Relaxed structures: Mg3ZnO4

In Mg3ZnO4, one Zn atom in 4 was replaced by Cu or Au. All runs used one cell of 32 atoms, in which the atoms and the lattice relaxed.

Cu substituting for Zn in Mg3ZnO4 (C2/m), 1 in 4, spin-polarized, relaxed in r2SCAN (VASP):
{"group": "P-1", "cell": {"a": 6.614, "b": 6.656, "c": 7.909, "alpha": 65.26, "beta": 76.04, "gamma": 72.74}, "sites": [["Cu", "1f", 0.5, 0, 0.5], ["Mg", "2i", 0.0666, 0.9382, 0.689], ["Mg", "2i", 0.1261, 0.3753, 0.3754], ["Mg", "2i", 0.1847, 0.8099, 0.065], ["Mg", "2i", 0.316, 0.6892, 0.4373], ["Mg", "2i", 0.3781, 0.1254, 0.1244], ["Mg", "2i", 0.4344, 0.5622, 0.8135], ["O", "2i", 0.0341, 0.719, 0.3455], ["O", "2i", 0.0942, 0.1504, 0.0375], ["O", "2i", 0.1557, 0.6012, 0.7129], ["O", "2i", 0.225, 0.0308, 0.4094], ["O", "2i", 0.2835, 0.4665, 0.0964], ["O", "2i", 0.338, 0.8971, 0.7948], ["O", "2i", 0.4073, 0.3497, 0.4638], ["O", "2i", 0.4667, 0.7814, 0.1568], ["Zn", "1c", 0, 0.5, 0], ["Zn", "2i", 0.2511, 0.2474, 0.7505]]}

Cu substituting for Zn in Mg3ZnO4 (C2/m), 1 in 4, spin-polarized, relaxed in PBEsol (VASP):
{"group": "P-1", "cell": {"a": 6.645, "b": 6.677, "c": 7.912, "alpha": 65.09, "beta": 75.7, "gamma": 72.72}, "sites": [["Cu", "1f", 0.5, 0, 0.5], ["Mg", "2i", 0.0672, 0.9392, 0.6876], ["Mg", "2i", 0.126, 0.375, 0.3755], ["Mg", "2i", 0.1844, 0.8099, 0.0647], ["Mg", "2i", 0.3158, 0.6905, 0.437], ["Mg", "2i", 0.3765, 0.1252, 0.1251], ["Mg", "2i", 0.4347, 0.5614, 0.8132], ["O", "2i", 0.034, 0.7185, 0.3455], ["O", "2i", 0.0936, 0.1506, 0.0363], ["O", "2i", 0.156, 0.6002, 0.7142], ["O", "2i", 0.2205, 0.0316, 0.4077], ["O", "2i", 0.2838, 0.4672, 0.0958], ["O", "2i", 0.3409, 0.8992, 0.7898], ["O", "2i", 0.4072, 0.35, 0.4646], ["O", "2i", 0.4663, 0.7819, 0.1557], ["Zn", "1c", 0, 0.5, 0], ["Zn", "2i", 0.2512, 0.2485, 0.7497]]}

Au substituting for Zn in Mg3ZnO4 (C2/m), 1 in 4, spin-polarized, relaxed in r2SCAN (VASP):
{"group": "P-1", "cell": {"a": 6.657, "b": 6.677, "c": 8.051, "alpha": 76.68, "beta": 65.73, "gamma": 72.61}, "sites": [["Au", "1d", 0.5, 0, 0], ["Mg", "2i", 0.0602, 0.9335, 0.3174], ["Mg", "2i", 0.1243, 0.3789, 0.1258], ["Mg", "2i", 0.1907, 0.8124, 0.9378], ["Mg", "2i", 0.307, 0.6806, 0.5727], ["Mg", "2i", 0.3737, 0.1204, 0.3784], ["Mg", "2i", 0.4344, 0.5686, 0.1947], ["O", "2i", 0.0378, 0.2171, 0.3997], ["O", "2i", 0.0992, 0.6607, 0.2121], ["O", "2i", 0.1389, 0.095, 0.0417], ["O", "2i", 0.2189, 0.5294, 0.8455], ["O", "2i", 0.2818, 0.9661, 0.6616], ["O", "2i", 0.3451, 0.4052, 0.4642], ["O", "2i", 0.3874, 0.8261, 0.3197], ["O", "2i", 0.467, 0.2947, 0.0975], ["Zn", "1g", 0, 0.5, 0.5], ["Zn", "2i", 0.2567, 0.2495, 0.7429]]}

Au substituting for Zn in Mg3ZnO4 (C2/m), 1 in 4, spin-polarized, relaxed in PBEsol (VASP):
{"group": "P-1", "cell": {"a": 6.668, "b": 6.689, "c": 8.068, "alpha": 76.7, "beta": 65.68, "gamma": 72.63}, "sites": [["Au", "1d", 0.5, 0, 0], ["Mg", "2i", 0.0604, 0.933, 0.3174], ["Mg", "2i", 0.1246, 0.3788, 0.1256], ["Mg", "2i", 0.191, 0.813, 0.9378], ["Mg", "2i", 0.3066, 0.6798, 0.5732], ["Mg", "2i", 0.374, 0.1204, 0.3779], ["Mg", "2i", 0.4348, 0.5698, 0.1942], ["O", "2i", 0.0377, 0.2172, 0.3998], ["O", "2i", 0.0987, 0.6608, 0.2122], ["O", "2i", 0.1401, 0.0949, 0.0413], ["O", "2i", 0.2187, 0.5293, 0.8456], ["O", "2i", 0.2814, 0.9661, 0.662], ["O", "2i", 0.3445, 0.4052, 0.4642], ["O", "2i", 0.3882, 0.826, 0.3199], ["O", "2i", 0.4671, 0.2946, 0.0971], ["Zn", "1g", 0, 0.5, 0.5], ["Zn", "2i", 0.2569, 0.2492, 0.7429]]}
